Crystal record: Hg3AsSeS3I (P63mc)

Hg3AsSeS3I was derived from Hg3AsSe4I (P63mc) by replacing 75% of the Se by S in an ordered pattern.

We optimised the atoms and lattice with plane-wave PBE, keeping the symmetry.

Computing times, on virtual CPUs of a shared Intel Xeon (Granite Rapids) server
Method | k-points | One run
PBE | 3×3×2 | 2.6 min on 1 CPU
One run is the wall time to compute the 18-atom cell from scratch, at fixed geometry with those k-points, plus any analysis of its bands, orbitals and charges, which differs between methods.

Spin-orbit coupling is left out of the properties listed below, though the crystal holds Hg and I. The formation energy's elemental references include the I2 molecule and the S8 molecule.

The crystal is hexagonal (P63mc). Its primitive cell in extended XYZ format, in Å:
18
Lattice="7.5981 0 0 -3.799 6.5801 0 0 0 11.1956" pbc="T T T"
As 0 0 8.34
As 0 0 2.742
S -2.084 5.59 9.521
S 2.084 5.59 9.521
S 0 1.98 9.521
S 1.715 0.99 3.923
S 3.799 4.6 3.923
S 5.883 0.99 3.923
Se 3.799 2.193 6.943
Se 0 4.387 1.345
I 3.799 2.193 0.439
I 0 4.387 6.037
Hg -1.894 3.293 8.319
Hg 5.693 3.287 2.721
Hg 1.894 3.293 8.319
Hg 1.905 3.287 2.721
Hg 0 6.574 8.319
Hg 3.799 0.007 2.721

Hg has 1 I at 3.16, 2 S at 2.60 and 1 Se at 2.59 Å; As has 3 S at 2.31 Å.

Band gap (eV): PBE gives 1.47
Formation energy (eV/atom): PBE gives −0.216
Volume per atom (Å³): PBE gives 31.10
Bulk modulus (GPa): PBE gives 11
Harmonic-mean electron mass (m_e): PBE gives 0.298
Harmonic-mean hole mass (m_e): PBE gives 0.78
Mean electronic permittivity: PBE gives 6.72

In PBE the gap is direct; the valence edge is mainly S p and I p. The machine-learned potential PET-OMAD-S+D3(BJ) has no result, as it relaxes the crystal to another structure.

At 0 K, PBE finds a vibration that is very soft or unstable. Its PBE energy of mixing from Hg3AsSe4I and Hg3AsS4I in the P63mc structure is −7 meV/atom.